Relaxed structures: Co2AgCu4

The amount of Au in Co2AgCu4 was varied, by putting it in place of one Co atom (site 1 of 2) in cells of 28 and 14 atoms. In each cell the atoms and the lattice relaxed.

Co2AgCu4 (R3m), spin-polarized, relaxed in PBEsol:
{"group": "R3m", "cell": {"a": 2.562, "c": 44.118}, "sites": [["Ag", "3a", 0, 0, 0.1427], ["Co", "3a", 0, 0, 0.2866], ["Co", "3a", 0, 0, 0.7117], ["Cu", "3a", 0, 0, 0.4238], ["Cu", "3a", 0, 0, 0.5743], ["Cu", "3a", 0, 0, 0.8617], ["Cu", "3a", 0, 0, 0.9991]]}

Au substituting for Co (site 1 of 2) in Co2AgCu4 (R3m), 12.5% Au, spin-polarized, relaxed in PBEsol:
{"group": "R3m", "cell": {"a": 5.167, "c": 44.237}, "sites": [["Ag", "3a", 0, 0, 0.1446], ["Ag", "9b", 0.0002, 0.5001, 0.143], ["Au", "3a", 0, 0, 0.7117], ["Co", "3a", 0, 0, 0.2856], ["Co", "9b", 0.0009, 0.5004, 0.7117], ["Co", "9b", 0.1675, 0.3351, 0.6194], ["Cu", "3a", 0, 0, 0.424], ["Cu", "3a", 0, 0, 0.5743], ["Cu", "3a", 0, 0, 0.8617], ["Cu", "3a", 0, 0, 0.9988], ["Cu", "9b", 0.0004, 0.5002, 0.574], ["Cu", "9b", 0.0074, 0.5037, 0.9976], ["Cu", "9b", 0.1674, 0.3348, 0.1953], ["Cu", "9b", 0.171, 0.3419, 0.7588]]}

Au substituting for Co (site 1 of 2) in Co2AgCu4 (R3m), 25% Au, spin-polarized, relaxed in PBEsol:
14
Lattice="-1.309 2.2672 0 2.618 0 0 1.309 0.7557 -29.5313" pbc="T T T"
Co 2.618 1.511 -27.544
Cu 1.309 2.267 -25.561
Cu 1.309 0.756 -23.568
Ag 2.618 1.511 -21.304
Cu 1.309 2.267 -19.051
Au 1.309 0.756 -16.755
Cu 0 1.511 -14.457
Co 1.309 2.267 -12.483
Cu 1.309 0.756 -10.501
Cu 0 1.511 -8.509
Ag 1.309 2.267 -6.242
Cu 1.309 0.756 -3.974
Co 0 1.511 -2
Cu 2.618 0 -0.006
